Relaxed structures: NaGe3P3

In NaGe3P3, one P atom in 12 (site 1 of 3) was replaced by Si, S or As. All runs used one cell of 28 atoms, in which the atoms and the lattice relaxed.

Si substituting for P (site 1 of 3) in NaGe3P3 (Pmc21), 1 in 12, relaxed in PBE (GPAW):
28
Lattice="7.3977 0 0 0 8.0803 -0.4274 -3.6989 -0.5343 10.8942" pbc="T T T"
P 1.84 0.463 0.245
P 5.558 0.463 0.245
P 1.88 4.869 0.424
P 5.518 4.869 0.424
Ge 0 7.953 1.241
Ge 3.699 7.954 1.238
Ge 0 5.474 1.838
Ge 3.699 5.489 1.897
P 0 1.688 3.212
P 3.699 1.704 3.197
Ge 1.859 1.217 4.614
Ge 5.538 1.217 4.614
Na 0 4.934 4.799
Na 3.699 4.885 4.787
P -1.859 7.248 5.338
P 1.859 7.248 5.338
P -1.78 3.022 6.114
P 1.78 3.022 6.114
Ge 3.699 7.656 6.87
Ge 0 -0.23 7.203
Ge 3.699 2.865 7.567
Ge 0 2.421 7.655
Si 3.699 5.49 8.115
P 0 5.798 8.114
Ge -1.844 5.933 9.582
Ge 1.844 5.933 9.582
Na 3.699 2.18 10.554
Na 0 2.185 10.673

S substituting for P (site 1 of 3) in NaGe3P3 (Pmc21), 1 in 12, relaxed in PBE (GPAW):
28
Lattice="7.437 0 0 0 8.4883 0.0054 -3.7185 0.0066 10.4553" pbc="T T T"
Na 3.719 3.145 0.027
P 1.874 0.606 0.113
P 5.563 0.606 0.113
Na 0 3.135 0.054
P 1.859 5.338 0.815
P 5.578 5.338 0.815
Ge 3.719 0.007 1.546
Ge 0 8.481 1.518
Ge 0 6.012 2.244
Ge 3.719 5.999 2.257
P 0 1.931 2.911
P 3.719 1.965 2.917
Ge 1.866 1.528 4.318
Ge 5.571 1.528 4.318
Na 0 5.302 5.207
Na 3.719 5.337 5.267
P -1.871 7.878 5.355
P 1.871 7.878 5.355
P -1.852 3.125 6.054
P 1.852 3.125 6.054
Ge 3.719 0.071 6.712
Ge 0 8.481 6.761
Ge 0 2.468 7.503
Ge 3.719 2.514 7.503
P 0 6.499 8.099
S 3.719 6.684 8.226
Ge -1.752 6.966 9.572
Ge 1.753 6.966 9.572

As substituting for P (site 1 of 3) in NaGe3P3 (Pmc21), 1 in 12, relaxed in PBE (GPAW):
28
Lattice="7.3636 0 0 0 8.463 -0.0219 -3.6818 -0.0269 10.6288" pbc="T T T"
P 1.842 0.598 0.15
P 5.521 0.598 0.15
P 1.852 5.332 0.82
P 5.511 5.332 0.82
Ge 0 -0.002 1.584
Ge 3.682 0.004 1.594
Ge 0 5.974 2.263
Ge 3.682 5.981 2.277
P 0 1.943 2.974
P 3.682 1.938 2.994
Ge 1.832 1.52 4.411
Ge 5.531 1.52 4.411
Na 3.682 5.288 5.204
Na 0 5.327 5.285
P -1.832 7.858 5.412
P 1.832 7.858 5.412
P -1.838 3.125 6.13
P 1.838 3.125 6.13
Ge 0 -0.009 6.89
Ge 3.682 -0.006 6.854
Ge 0 2.483 7.588
Ge 3.682 2.477 7.578
As 3.682 6.394 8.231
P 0 6.518 8.284
Ge -1.814 6.911 9.734
Ge 1.814 6.911 9.734
Na 0 3.097 10.613
Na 3.682 3.099 10.612
